Relaxed structures: CdS

Films of CdS with (11-20) faces were cut to different thicknesses. Each has the bulk's composition, and bare surfaces. The in-plane lattice was held at the bulk's, and all atoms relaxed.

CdS (R3m), relaxed in r2SCAN+D3(BJ)-ATM:
{"group": "R3m", "cell": {"a": 4.144, "c": 40.509}, "sites": [["Cd", "3a", 0, 0, 0.1667], ["Cd", "3a", 0, 0, 0.4167], ["Cd", "3a", 0, 0, 0.5833], ["Cd", "3a", 0, 0, 0], ["S", "3a", 0, 0, 0.0626], ["S", "3a", 0, 0, 0.2293], ["S", "3a", 0, 0, 0.4793], ["S", "3a", 0, 0, 0.6459]]}

The (11-20) surface of CdS (R3m), 4.1 Å film, relaxed in HSE06:
16
Lattice="13.783 -0.0012 0 -1.2584 7.1047 0 0 0 15.0608" pbc="T T F"
S 10.779 3.081 6.322
S -0.097 5.983 6.316
S 7.882 0.085 6.371
S 4.091 1.833 6.358
Cd 6.426 1.921 7.134
Cd 2.132 6.691 7.1
Cd 10.056 0.898 7.209
Cd 12.991 3.774 7.175
Cd 13.62 0.221 7.886
Cd 9.427 4.451 7.852
Cd 5.796 5.473 7.927
Cd 2.762 3.139 7.961
S 0.532 2.431 8.745
S 7.253 3.638 8.69
S 3.462 5.385 8.703
S 10.149 6.633 8.738

The (11-20) surface of CdS (R3m), 4.1 Å film, relaxed in PBEsol:
16
Lattice="13.6444 0.0004 0 -1.2449 7.0285 0 0 0 15.0608" pbc="T T F"
S 4.053 1.796 6.341
S 10.675 3.048 6.307
S -0.096 5.916 6.298
S 7.803 0.105 6.354
Cd 2.107 6.608 7.134
Cd 9.96 0.889 7.226
Cd 6.357 1.915 7.163
Cd 12.859 3.736 7.198
Cd 9.337 4.404 7.835
Cd 13.482 0.222 7.863
Cd 2.729 3.094 7.927
Cd 5.735 5.429 7.898
S 7.18 3.619 8.707
S 3.43 5.31 8.72
S 0.527 2.402 8.762
S 10.052 6.562 8.754

The (11-20) surface of CdS (R3m), 4.1 Å film, relaxed in r2SCAN:
16
Lattice="13.7658 -0.001 0 -1.2567 7.0951 0 0 0 15.0608" pbc="T T F"
S 4.085 1.842 6.343
S 10.769 3.07 6.31
S -0.095 5.975 6.302
S 7.876 0.075 6.359
Cd 6.418 1.907 7.142
Cd 2.126 6.695 7.113
Cd 10.042 0.895 7.222
Cd 12.972 3.774 7.19
Cd 9.414 4.443 7.838
Cd 13.6 0.227 7.87
Cd 2.754 3.148 7.948
Cd 5.79 5.455 7.919
S 7.247 3.623 8.702
S 3.457 5.39 8.718
S 0.533 2.427 8.759
S 10.14 6.618 8.751

The (11-20) surface of CdS (R3m), 4.1 Å film, relaxed in r2SCAN+D3(BJ)-ATM:
16
Lattice="13.7133 -0.0006 0 -1.2518 7.067 0 0 0 15.0608" pbc="T T F"
S 7.846 0.056 6.346
S 4.067 1.857 6.332
S 10.727 3.053 6.3
S -0.096 5.958 6.291
Cd 6.396 1.89 7.136
Cd 2.118 6.684 7.108
Cd 10.006 0.881 7.218
Cd 12.924 3.761 7.188
Cd 9.38 4.414 7.842
Cd 13.549 0.227 7.872
Cd 5.771 5.424 7.924
Cd 2.744 3.15 7.952
S 7.22 3.59 8.715
S 3.441 5.39 8.729
S 0.529 2.424 8.769
S 10.101 6.587 8.761

The (11-20) surface of CdS (R3m), 6.2 Å film, relaxed in HSE06:
24
Lattice="13.783 -0.0012 0 -1.2584 7.1047 0 0 0 17.1216" pbc="T T F"
S 3.99 1.991 6.375
S 10.666 3.163 6.366
S -0.245 6.118 6.369
S 6.574 7.04 6.367
Cd 10.071 0.838 6.83
Cd 6.394 1.873 6.811
Cd 2.071 6.761 6.825
Cd 13.003 3.765 6.85
S 0.552 2.491 8.561
Cd 3.121 2.976 8.561
S 7.169 3.553 8.561
Cd 9.693 4.05 8.561
S 3.44 5.518 8.561
Cd 6.033 5.864 8.561
S 10.082 6.607 8.561
Cd -1.176 7.061 8.561
Cd 10.071 0.838 10.291
Cd 6.394 1.873 10.311
Cd 13.003 3.765 10.272
Cd 2.071 6.761 10.296
S 3.99 1.991 10.746
S 10.666 3.163 10.756
S -0.245 6.118 10.752
S 6.574 7.04 10.754

The (11-20) surface of CdS (R3m), 6.2 Å film, relaxed in PBEsol:
24
Lattice="13.6444 0.0004 0 -1.2449 7.0285 0 0 0 17.1216" pbc="T T F"
S 3.947 1.974 6.377
S 10.548 3.155 6.361
S -0.255 6.066 6.365
S 6.52 6.942 6.367
Cd 9.961 0.857 6.883
Cd 6.326 1.818 6.861
Cd 12.86 3.742 6.906
Cd 2.038 6.695 6.88
S 0.564 2.455 8.561
Cd 3.109 2.924 8.561
S 7.104 3.518 8.561
Cd 9.606 3.997 8.561
S 3.423 5.444 8.561
Cd 5.988 5.813 8.561
S 9.994 6.532 8.561
Cd -1.148 6.972 8.561
Cd 9.961 0.857 10.239
Cd 12.86 3.742 10.215
Cd 2.038 6.695 10.241
Cd 6.326 1.818 10.26
S 3.947 1.974 10.745
S 10.548 3.155 10.761
S -0.255 6.066 10.757
S 6.52 6.942 10.754

The (11-20) surface of CdS (R3m), 6.2 Å film, relaxed in r2SCAN:
24
Lattice="13.7658 -0.001 0 -1.2567 7.0951 0 0 0 17.1216" pbc="T T F"
S 3.983 2 6.366
S 10.648 3.167 6.356
S -0.252 6.117 6.359
S 6.571 7.011 6.358
Cd 10.051 0.848 6.85
Cd 6.383 1.843 6.827
Cd 2.058 6.767 6.845
Cd 12.98 3.768 6.873
S 0.565 2.484 8.561
Cd 3.133 2.974 8.561
S 7.165 3.539 8.561
Cd 9.686 4.038 8.561
S 3.444 5.517 8.561
Cd 6.038 5.853 8.561
S 10.075 6.593 8.561
Cd -1.168 7.046 8.561
Cd 12.98 3.768 10.249
Cd 10.051 0.848 10.272
Cd 6.383 1.843 10.294
Cd 2.058 6.767 10.276
S 3.983 2 10.755
S 10.648 3.167 10.765
S -0.252 6.117 10.762
S 6.571 7.011 10.764

The (11-20) surface of CdS (R3m), 6.2 Å film, relaxed in r2SCAN+D3(BJ)-ATM:
24
Lattice="13.7133 -0.0006 0 -1.2518 7.067 0 0 0 17.1216" pbc="T T F"
S 3.965 2.012 6.362
S 10.604 3.152 6.353
S -0.258 6.099 6.355
S 6.543 6.966 6.353
Cd 10.015 0.834 6.848
Cd 6.362 1.832 6.826
Cd 2.047 6.752 6.844
Cd 12.934 3.751 6.873
S 0.567 2.475 8.561
Cd 3.127 2.973 8.561
S 7.14 3.518 8.561
Cd 9.654 4.011 8.561
S 3.428 5.51 8.561
Cd 6.018 5.825 8.561
S 10.038 6.56 8.561
Cd -1.161 7.016 8.561
Cd 12.934 3.751 10.248
Cd 10.015 0.834 10.273
Cd 6.362 1.832 10.296
Cd 2.047 6.752 10.278
S 3.965 2.012 10.759
S 10.604 3.152 10.769
S -0.258 6.099 10.767
S 6.543 6.966 10.768

The (11-20) surface of CdS (R3m), 8.2 Å film, relaxed in HSE06:
32
Lattice="13.783 -0.0012 0 -1.2584 7.1047 0 0 0 19.1824" pbc="T T F"
S 7.826 0.019 6.334
S 3.977 1.939 6.341
S 10.683 3.153 6.308
S -0.24 6.084 6.316
Cd 6.356 1.897 6.919
Cd 2.045 6.738 6.915
Cd 10.042 0.883 6.968
Cd 12.976 3.776 6.966
Cd 3.033 2.96 8.427
Cd 9.645 4.129 8.375
Cd 5.957 5.858 8.405
Cd -1.214 7.092 8.404
S 0.505 2.492 8.641
S 7.151 3.606 8.592
S 3.415 5.477 8.59
S 10.063 6.642 8.644
S 10.692 3.089 10.538
S -0.125 6.045 10.541
S 7.78 0.053 10.59
S 4.044 1.924 10.593
Cd 10.274 0.576 10.807
Cd 6.586 2.305 10.777
Cd -0.585 3.54 10.779
Cd 2.404 6.512 10.755
Cd 13.605 0.224 12.216
Cd 9.413 4.436 12.215
Cd 2.674 3.185 12.268
Cd 5.727 5.449 12.264
S 7.197 3.571 12.849
S 3.348 5.491 12.841
S 0.389 2.532 12.866
S 10.054 6.705 12.874

The (11-20) surface of CdS (R3m), 8.2 Å film, relaxed in PBEsol:
32
Lattice="13.6444 0.0004 0 -1.2449 7.0285 0 0 0 19.1824" pbc="T T F"
S 7.757 0.011 6.349
S 10.575 3.135 6.314
S -0.247 6.023 6.32
S 3.931 1.917 6.353
Cd 9.93 0.903 7.038
Cd 6.282 1.848 6.983
Cd 12.833 3.752 7.042
Cd 2.006 6.672 6.986
Cd 3.012 2.915 8.436
Cd 9.555 4.081 8.381
Cd 5.905 5.808 8.419
Cd -1.196 7.009 8.405
S 7.083 3.573 8.604
S 3.391 5.407 8.608
S 0.51 2.458 8.668
S 9.97 6.569 8.667
S 10.592 3.055 10.516
S -0.112 5.972 10.514
S 7.705 0.059 10.579
S 4.014 1.893 10.574
Cd 2.39 6.429 10.746
Cd 10.178 0.567 10.802
Cd 6.528 2.294 10.763
Cd -0.573 3.495 10.777
Cd 13.455 0.238 12.14
Cd 9.308 4.417 12.144
Cd 2.628 3.158 12.197
Cd 5.659 5.362 12.2
S 7.135 3.525 12.834
S 3.309 5.431 12.83
S 0.376 2.509 12.862
S 9.953 6.65 12.869

The (11-20) surface of CdS (R3m), 8.2 Å film, relaxed in r2SCAN:
32
Lattice="13.7658 -0.001 0 -1.2567 7.0951 0 0 0 19.1824" pbc="T T F"
S 7.823 0.008 6.327
S 3.968 1.94 6.333
S 10.671 3.153 6.296
S -0.247 6.079 6.304
Cd 6.341 1.869 6.943
Cd 2.027 6.74 6.943
Cd 10.021 0.897 7.001
Cd 12.951 3.782 7.001
Cd 3.037 2.956 8.425
Cd 9.636 4.121 8.367
Cd 5.957 5.849 8.404
Cd -1.21 7.081 8.397
S 7.145 3.596 8.595
S 3.417 5.471 8.595
S 0.512 2.487 8.654
S 10.054 6.63 8.658
S 10.683 3.082 10.525
S -0.116 6.034 10.528
S 7.773 0.048 10.587
S 4.045 1.923 10.587
Cd 10.264 0.574 10.816
Cd 6.586 2.302 10.778
Cd -0.582 3.534 10.785
Cd 2.409 6.503 10.757
Cd 13.579 0.234 12.182
Cd 2.656 3.192 12.239
Cd 9.393 4.445 12.181
Cd 5.713 5.416 12.239
S 3.34 5.488 12.85
S 0.382 2.532 12.878
S 7.195 3.556 12.855
S 10.042 6.701 12.886

The (11-20) surface of CdS (R3m), 8.2 Å film, relaxed in r2SCAN+D3(BJ)-ATM:
32
Lattice="13.7133 -0.0006 0 -1.2518 7.067 0 0 0 19.1824" pbc="T T F"
S 3.951 1.948 6.33
S 10.628 3.14 6.294
S -0.251 6.06 6.301
S 6.542 7.062 6.324
Cd 6.319 1.856 6.948
Cd 2.017 6.722 6.948
Cd 9.984 0.888 7.009
Cd 12.903 3.767 7.009
Cd 3.028 2.951 8.426
Cd 9.6 4.101 8.366
Cd 5.937 5.821 8.405
Cd -1.204 7.053 8.398
S 7.119 3.575 8.602
S 3.402 5.459 8.6
S 0.512 2.478 8.662
S 10.017 6.6 8.666
S 10.643 3.067 10.516
S -0.113 6.011 10.52
S 7.745 0.042 10.58
S 4.028 1.925 10.582
Cd 10.226 0.568 10.816
Cd 6.562 2.287 10.777
Cd -0.579 3.519 10.784
Cd 2.402 6.485 10.756
Cd 13.528 0.233 12.173
Cd 2.643 3.189 12.234
Cd 9.358 4.422 12.174
Cd 5.693 5.389 12.234
S 0.375 2.526 12.881
S 7.168 3.528 12.858
S 3.325 5.481 12.852
S 10.002 6.673 12.888

The (11-20) surface of CdS (R3m), 10.3 Å film, relaxed in HSE06:
40
Lattice="13.783 -0.0012 0 -1.2584 7.1047 0 0 0 21.2432" pbc="T T F"
S 7.796 0 6.338
S 3.954 1.967 6.342
S 10.639 3.174 6.329
S -0.27 6.109 6.332
Cd 10.02 0.879 6.895
Cd 6.341 1.9 6.863
Cd 12.951 3.785 6.902
Cd 2.027 6.758 6.865
Cd 3.035 2.961 8.468
S 7.141 3.626 8.524
Cd 9.653 4.1 8.464
S 3.406 5.482 8.529
Cd 5.951 5.887 8.462
Cd -1.204 7.076 8.475
S 0.502 2.49 8.556
S 10.065 6.628 8.551
S 7.776 0.078 10.622
Cd 10.288 0.579 10.622
S 4.005 1.924 10.622
Cd 6.535 2.318 10.622
S 10.686 3.107 10.622
Cd -0.567 3.537 10.622
S -0.173 6.067 10.622
Cd 2.356 6.498 10.622
S 0.502 2.49 12.688
S 7.141 3.626 12.719
S 3.406 5.482 12.714
S 10.065 6.628 12.692
Cd 3.035 2.961 12.775
Cd 9.653 4.1 12.779
Cd 5.951 5.887 12.781
Cd -1.204 7.076 12.769
Cd 10.02 0.879 14.348
Cd 12.951 3.785 14.341
Cd 6.341 1.9 14.38
Cd 2.027 6.758 14.378
S 7.796 0 14.905
S 3.954 1.967 14.901
S 10.639 3.174 14.914
S -0.27 6.109 14.911

The (11-20) surface of CdS (R3m), 10.3 Å film, relaxed in PBEsol:
40
Lattice="13.6444 0.0004 0 -1.2449 7.0285 0 0 0 21.2432" pbc="T T F"
S 10.524 3.161 6.348
S -0.279 6.053 6.35
S 3.908 1.95 6.367
S 6.48 7.014 6.364
Cd 6.266 1.848 6.94
Cd 1.987 6.696 6.947
Cd 9.904 0.9 6.976
Cd 12.805 3.763 6.986
Cd 3.014 2.918 8.49
S 7.073 3.591 8.546
Cd 9.562 4.051 8.485
Cd 5.898 5.833 8.486
Cd -1.183 6.992 8.494
S 0.508 2.455 8.583
S 3.382 5.414 8.555
S 9.972 6.555 8.575
S 7.705 0.078 10.622
Cd 10.193 0.576 10.622
S 3.97 1.898 10.622
Cd 6.474 2.294 10.622
S 10.582 3.08 10.622
Cd -0.557 3.497 10.622
S -0.167 6.001 10.622
Cd 2.337 6.42 10.622
S 0.508 2.455 12.66
S 7.073 3.591 12.697
S 3.382 5.414 12.689
S 9.972 6.555 12.668
Cd -1.183 6.992 12.749
Cd 3.014 2.918 12.753
Cd 9.562 4.051 12.759
Cd 5.898 5.833 12.758
Cd 9.904 0.9 14.267
Cd 6.266 1.848 14.303
Cd 12.805 3.763 14.257
Cd 1.987 6.696 14.296
S 3.908 1.95 14.876
S 10.524 3.161 14.896
S -0.279 6.053 14.893
S 6.48 7.014 14.88

The (11-20) surface of CdS (R3m), 10.3 Å film, relaxed in r2SCAN:
40
Lattice="13.7658 -0.001 0 -1.2567 7.0951 0 0 0 21.2432" pbc="T T F"
S 3.945 1.974 6.336
S 10.62 3.177 6.322
S -0.278 6.108 6.324
S 6.532 7.079 6.332
Cd 9.996 0.892 6.923
Cd 6.326 1.871 6.887
Cd 12.923 3.792 6.932
Cd 2.01 6.764 6.891
Cd 3.039 2.958 8.47
S 7.135 3.615 8.526
Cd 9.644 4.089 8.466
S 3.407 5.478 8.532
Cd 5.951 5.877 8.466
Cd -1.198 7.065 8.476
S 0.509 2.484 8.56
S 10.056 6.615 8.554
S 7.772 0.074 10.622
Cd 10.282 0.577 10.622
S 4.002 1.922 10.622
Cd 6.53 2.311 10.622
S 10.677 3.103 10.622
Cd -0.561 3.531 10.622
S -0.17 6.058 10.622
Cd 2.356 6.488 10.622
S 0.509 2.484 12.683
S 7.135 3.615 12.717
S 3.407 5.478 12.712
S 10.056 6.615 12.689
Cd 3.039 2.958 12.773
Cd 9.644 4.089 12.777
Cd 5.951 5.877 12.778
Cd -1.198 7.065 12.767
Cd 9.996 0.892 14.32
Cd 12.923 3.792 14.311
Cd 6.326 1.871 14.357
Cd 2.01 6.764 14.352
S 3.945 1.974 14.908
S 10.62 3.177 14.922
S -0.278 6.108 14.919
S 6.532 7.079 14.911

The (11-20) surface of CdS (R3m), 10.3 Å film, relaxed in r2SCAN+D3(BJ)-ATM:
40
Lattice="13.7133 -0.0006 0 -1.2518 7.067 0 0 0 21.2432" pbc="T T F"
S 3.927 1.982 6.337
S 10.574 3.166 6.325
S -0.283 6.09 6.326
S 6.505 7.037 6.333
Cd 9.958 0.883 6.93
Cd 6.304 1.86 6.893
Cd 12.875 3.776 6.941
Cd 2 6.746 6.898
Cd 3.031 2.953 8.477
S 7.109 3.596 8.533
Cd 9.61 4.069 8.473
S 3.393 5.465 8.537
Cd 5.931 5.851 8.473
Cd -1.191 7.035 8.483
S 0.51 2.474 8.567
S 10.019 6.587 8.562
S 7.743 0.069 10.622
Cd 10.243 0.574 10.622
S 3.985 1.92 10.622
Cd 6.505 2.297 10.622
S 10.638 3.09 10.622
Cd -0.556 3.515 10.622
S -0.17 6.035 10.622
Cd 2.346 6.466 10.622
S 0.51 2.474 12.676
S 7.109 3.596 12.71
S 3.393 5.465 12.706
S 10.019 6.587 12.681
Cd 3.031 2.953 12.767
Cd 9.61 4.069 12.77
Cd 5.931 5.851 12.771
Cd -1.191 7.035 12.76
Cd 9.958 0.883 14.314
Cd 12.875 3.776 14.302
Cd 2 6.746 14.345
Cd 6.304 1.86 14.351
S 3.927 1.982 14.906
S 10.574 3.166 14.919
S -0.283 6.09 14.917
S 6.505 7.037 14.91
